LaY3B4O12 (R32)

LaY3B4O12 was modelled from LaSc3B4O12 (R32) by replacing Sc by In, then replacing In by Y.

We optimised the atoms and lattice with plane-wave PBE in VASP, keeping the symmetry. We then ran SCAN (GPAW) on the result. For comparison we relaxed it with the machine-learned potential MACE-MPA-0.

Computing times, on virtual CPUs of a shared server
Method | k-points | One run
PBE (VASP) | 4×4×4 | not given
SCAN (GPAW) | 4×4×4 | 46 min on 6 CPUs
HSE06@PBE (GPAW) | 2×2×2 | 5.1 min on 4 CPUs
MACE-MPA-0 | n/a | under 1 s on 1 CPU
One run is the wall time to compute the 20-atom cell from scratch, at fixed geometry with those k-points, plus any analysis of its bands, orbitals and charges, which differs between methods.

A review of the runs doubts the band gap from HSE06@PBE (GPAW), as the result may have an error that comes from the set-up or the analysis.

Property | PBE | MACE-MPA-0 | SCAN
Band gap (eV) | 4.09 | n/a | 4.88
Formation energy (eV/atom) | −3.112 | −3.245 | n/a
Volume per atom (Å³) | 12.91 | 12.98 | n/a
Harmonic-mean hole mass (m_e) | 1.89 | n/a | n/a
Highest TO phonon at Γ (cm⁻¹) | 1230 | 1212 | n/a

In PBE the gap is direct; the valence edge is mainly O p; the conduction edge is mainly La f.

At 0 K, PBE finds a vibration that is very soft or unstable.

The crystal is trigonal (R32). Its primitive cell in fractional coordinates:
a, b, c = 6.549, 6.549, 6.549 Å; α, β, γ = 102.29°, 102.29°, 102.29°
B 0 0 0
B 0.4612 0 0.5388
B 0 0.5388 0.4612
B 0.5388 0.4612 0
O 0.8642 0 0.1358
O 0.4032 0.5968 0
O 0 0.4032 0.5968
O 0.5968 0 0.4032
O 0.528 0.3207 0.1316
O 0.1316 0.528 0.3207
O 0.3207 0.1316 0.528
O 0.6793 0.472 0.8684
O 0.8684 0.6793 0.472
O 0.472 0.8684 0.6793
O 0.1358 0.8642 0
O 0 0.1358 0.8642
Y 0.0376 0.5 0.9624
Y 0.5 0.9624 0.0376
Y 0.9624 0.0376 0.5
La 0.5 0.5 0.5

La has 6 O at 2.51 Å; Y has 6 O at 2.25 to 2.29 Å; B has 3 O at 1.38 to 1.39 Å.